Crystal record: NaLi3Br4 (Pm-3m)

This crystal was derived from NaBr (Fm-3m) by replacing 75% of the Na by Li in an ordered pattern.

How was it computed?
Structure relaxed by PBEsol in the program Quantum ESPRESSO. Also run on that structure: the hybrid r2SCANh (VASP). Relaxed separately: the machine-learned potential PET-OMAD-S.

Computing times, on virtual CPUs of a shared server
Method | k-points | One run
PBEsol (Quantum ESPRESSO) | 4×4×4 | 2.4 min on 1 CPU
SCAN (VASP) | 4×4×4 | not given
r2SCANh (VASP) | 3×3×3 | not given
PET-OMAD-S | n/a | under 1 s on 1 CPU
One run is the wall time to compute the 8-atom cell from scratch, at fixed geometry with those k-points, plus any analysis of its bands, orbitals and charges, which differs between methods.

The formation energy's elemental references include the Br2 molecule.

Where are the atoms?
The crystal is cubic (Pm-3m). Its primitive cell in fractional coordinates:
a, b, c = 5.572, 5.572, 5.572 Å; α, β, γ = 90°, 90°, 90°
Li 0 0 0
Li 0 0.5 0.5
Li 0.5 0 0.5
Na 0.5 0.5 0
Br 0.5 0.5 0.5
Br 0.5 0 0
Br 0 0.5 0
Br 0 0 0.5

Na has 6 Br at 2.79 Å; Li has 6 Br at 2.79 Å.

What does the calculation predict?
Property | Method and value
Band gap (eV) | PBEsol gives 4.61, r2SCANh gives 6.27
Formation energy (eV/atom) | PBEsol gives −1.654, PET-OMAD-S gives −1.634
Volume per atom (Å³) | PBEsol gives 21.62, PET-OMAD-S gives 21.61
Mean static permittivity | PBEsol gives 17.5
Bulk modulus (GPa) | PBEsol gives 27, PET-OMAD-S gives 28
Harmonic-mean electron mass (m_e) | PBEsol gives 0.331

In PBEsol the gap is direct in this ordered cell; the valence edge is mainly Br p; the conduction edge is mainly Li s and Br s. In VASP, PBEsol gives a mean static permittivity of 15.6. PBE in the program VASP disagrees on the mean static permittivity, giving 37.8.

What is known of its stability?
At 0 K, PBEsol finds no imaginary vibration at the zone centre. Its PBEsol energy of mixing from NaBr and LiBr in the Fm-3m structure is +27 meV/atom.